Computed properties of CsLiPb2Cl6 (P4/mmm)

The starting structure is that of CsPbI2Br (P4/mmm), with Br replaced by Cl and half of the Cs replaced by Li and I replaced by Cl in one ordered arrangement.

The geometry is from PBE (VASP, 520 eV cutoff) under symmetry constraints. Single-point runs followed with the hybrid HSE06@PBE (GPAW). Values from the machine-learned potential PET-OMat-S follow a separate relaxation.

Computing times, on virtual CPUs of a shared server
Method | k-points | One run
PBE (VASP) | 4×4×2 | not given
HSE06@PBE (GPAW) | 2×2×1 | 53 s on 2 CPUs
PET-OMat-S | n/a | under 1 s on 1 CPU
One run is the wall time to compute the 10-atom cell from scratch, at fixed geometry with those k-points, plus any analysis of its bands, orbitals and charges, which differs between methods.

A machine-learned potential finds that this structure, once disturbed, distorts and gains at least 151 meV per atom. Spin-orbit coupling is left out of the properties listed below, though the crystal holds Pb.

Property | PBE | HSE06@PBE | PET-OMat-S
Band gap (eV) | 2.26 | 2.96 | n/a
Formation energy (eV/atom) | −1.323 | n/a | −1.470
Volume per atom (Å³) | 36.94 | n/a | 36.83
Harmonic-mean electron mass (m_e) | 0.330 | n/a | n/a

In PBE the gap is direct; the valence edge is mainly Cl p and Pb s; the conduction edge is mainly Pb p. Local-orbital LDA in the program SIESTA disagrees on the volume per atom, giving 33.73 Å³. mBJ in the program VASP has no result, as it failed a test of convergence.

At 0 K, PBE finds it unstable, with imaginary vibration at the zone centre (down to 168i cm⁻¹).

The crystal is tetragonal (P4/mmm). Its primitive cell in extended XYZ format, in Å:
10
Lattice="5.6892 0 0 0 5.6892 0 0 0 11.4113" pbc="T T T"
Li 2.845 2.845 0
Cl 0 0 0
Cl 0 2.845 8.801
Cl 2.845 0 8.801
Cl 0 0 5.706
Cl 0 2.845 2.611
Cl 2.845 0 2.611
Cs 2.845 2.845 5.706
Pb 0 0 8.622
Pb 0 0 2.789